Computed properties of SrMgAuGa (R3m)

This crystal was derived from SrMgNiGa (R3m) by replacing Ni by Au.

Structure relaxed by r2SCAN in our DFT code. Relaxed separately: the hybrid HSE06 (our DFT code).

Computing times, on virtual CPUs of a shared AMD EPYC server
Method | k-points | One run
r2SCAN (our DFT code) | 11×11×11 | 89 s on 1 CPU
r2SCAN+SOC (our DFT code) | 11×11×11 | 1.7 min on 2 CPUs
HSE06 (our DFT code) | 9×9×9 | 48 s on 8 CPUs
HSE12 (our DFT code) | 9×9×9 | 47 s on 8 CPUs
One run is the wall time to compute the 4-atom cell from scratch, at fixed geometry with those k-points, plus any analysis of its bands, orbitals and charges, which differs between methods.

A machine-learned potential finds that this structure, once disturbed, distorts and gains at least 5 meV per atom. The plasma energy is the unscreened one, from the bands' slopes on the Fermi surface, which was sampled on a fine grid of its own, and not on the k-mesh. It is not the plasmon's energy, which is shifted by transitions between bands. Among metals that have been measured, Drude fits to optical data mostly come within 10% of such values for simple and noble metals. They are up to about 40% lower for transition metals and their compounds, and lower still for strongly correlated ones. The mean over directions is a root mean square, and can be far from the value in any one direction: here the values in the basal plane and along c differ by a factor of up to 1.8. Spin-orbit coupling can matter with Au: in tests on metals with 5d elements, it lowered the plasma energy by 5% typically and 17% at most. The product ρλ of resistivity and mean free path follows from the Fermi surface alone, which was sampled on a fine grid of its own, and not on the k-mesh. It assumes one mean free path λ for all electrons, and gives neither ρ nor λ by itself. The smaller it is, the less resistivity a thin film's or wire's surfaces add. As a guide to real films it is rough: among metals that have been measured, fits to resistivity against thickness match it for some, and are larger for most, at times tenfold. The mean over directions is a harmonic one, and can be far from the value in any one direction: here the values in the basal plane and along c differ by a factor of up to 2.3. Spin-orbit coupling can matter with Au: in tests on W and Pt, it raised ρλ by 10 to 25%. HSE06 tends to make a metal's bands too wide and its moments too large, so a GGA is often nearer to measurement.

The crystal is trigonal (R3m). Its primitive cell in extended XYZ format, in Å:
4
Lattice="-4.5211 0 0 2.2605 -3.9154 0 2.2605 1.3051 5.7895" pbc="T T T"
Mg 0 -2.61 2.552
Au 2.261 -1.305 3.463
Ga 0 0 3.683
Sr 0 0 0.063

Method | Formation energy (eV/atom) | Volume per atom (Å³) | Drude plasma energy (mean over directions), in eV | Resistivity times mean free path, ρλ (mean over directions), in 10⁻¹⁶ Ω m²
r2SCAN | −0.476 | 25.62 | 4.51 | 17.3
HSE06 | −0.436 | 26.04 | n/a | n/a

It has no band gap in r2SCAN. It has none in HSE06 or HSE12 either. Local-orbital LDA in the program SIESTA disagrees on the volume per atom, giving 23.56 Å³.

At 0 K, PBEsol in our DFT code finds no imaginary vibration at the zone centre, though the machine-learned potential MACE-MPA-0 finds a vibration that is very soft or unstable.